Relaxed structures: BaPbO3

The crystal structure of BaPbO3 was changed from Pm-3m to Imma or C2/m. The composition was held, and the atoms and the lattice relaxed within each structure's symmetry.

BaPbO3 (Imma), started as Imma, relaxed in PBEsol (VASP):
{"group": "Imma", "cell": {"a": 6.038, "b": 8.541, "c": 6.131}, "sites": [["Ba", "4e", 0, 0.25, 0.0061], ["O", "4e", 0, 0.25, 0.5691], ["O", "8g", 0.25, 0.0396, 0.25], ["Pb", "4b", 0, 0, 0.5]]}
